Relaxed structures: GeSi3O8

In GeSi3O8, one Si atom in 6 (site 1 of 2) was replaced by B, Ag or Sb. All runs used one cell of 24 atoms, in which the atoms and the lattice relaxed.

B substituting for Si (site 1 of 2) in GeSi3O8 (Cmmm), 1 in 6, relaxed in PBEsol (VASP):
24
Lattice="-6.041 0 0.0253 0 -6.006 0 2.9974 3.003 5.4247" pbc="T T T"
Ge -3.026 -3.004 0.045
Ge -6.017 -0.002 0.047
O -2.994 -4.93 0.063
O -2.994 -1.079 0.063
B -2.681 -0.002 1.067
O -4.245 -3.004 1.442
O -1.833 -3.004 1.445
Si -0.013 -3.004 1.362
O -1.293 -0.002 1.415
O -4.955 -0.002 1.484
O -0.04 -4.167 2.727
O -0.04 -1.842 2.727
Si -0.041 -0.002 2.722
Si -3.05 -3.004 2.754
O -3.042 -1.213 2.755
O -3.042 1.21 2.755
O -1.827 -3.004 4.05
O 1.785 -3.004 4.03
Si -3.069 -0.002 3.985
O -1.22 -0.002 4.036
O 1.152 -0.002 4.022
Si -0.032 -3.004 4.06
O 2.974 -1.114 5.417
O 2.974 1.111 5.417

Ag substituting for Si (site 1 of 2) in GeSi3O8 (Cmmm), 1 in 6, spin-polarized, relaxed in PBEsol (VASP):
24
Lattice="-6.1132 0 0 0 -6.0923 0 3.0566 3.0461 5.6047" pbc="T T T"
O 0 -4.166 0.023
O 0 -1.926 0.023
Si 0 -3.046 1.425
Ag -3.057 0 1.426
O -4.241 -3.046 1.466
O -1.872 -3.046 1.466
O -5.027 0 1.467
O -1.087 0 1.467
O 0 -4.21 2.781
Si -3.057 -3.046 2.823
O 0 -1.882 2.781
Si 0 0 2.839
O -3.057 -1.253 2.999
O -3.057 1.253 2.999
O -1.848 -3.046 4.144
Si 0 -3.046 4.117
O 1.848 -3.046 4.144
O -1.208 0 4.13
O 1.208 0 4.13
Si -3.057 0 4.24
O 0 -1.856 5.405
O 0 1.856 5.405
Ge -3.057 -3.046 5.57
Ge 0 0 5.592

Sb substituting for Si (site 1 of 2) in GeSi3O8 (Cmmm), 1 in 6, spin-polarized, relaxed in PBEsol (VASP):
24
Lattice="-6.2065 0 0 0 -6.1293 0 3.1032 3.0646 5.6428" pbc="T T T"
O 0 -4.186 0.038
O 0 -1.943 0.038
Si 0 -3.065 1.434
Sb -3.103 0 1.431
O -4.29 -3.065 1.477
O -1.917 -3.065 1.477
O -5.107 0 1.482
O -1.099 0 1.482
O 0 -4.23 2.782
O 0 -1.9 2.782
Si -3.103 -3.065 2.877
Si 0 0 2.857
O -3.103 -1.267 3.054
O -3.103 1.267 3.054
Si 0 -3.065 4.116
O -1.225 0 4.144
O 1.225 0 4.144
O -1.872 -3.065 4.186
O 1.872 -3.065 4.186
Si -3.103 0 4.297
O 0 -1.858 5.404
O 0 1.858 5.404
Ge -3.103 -3.065 5.607
Ge 0 0 5.602
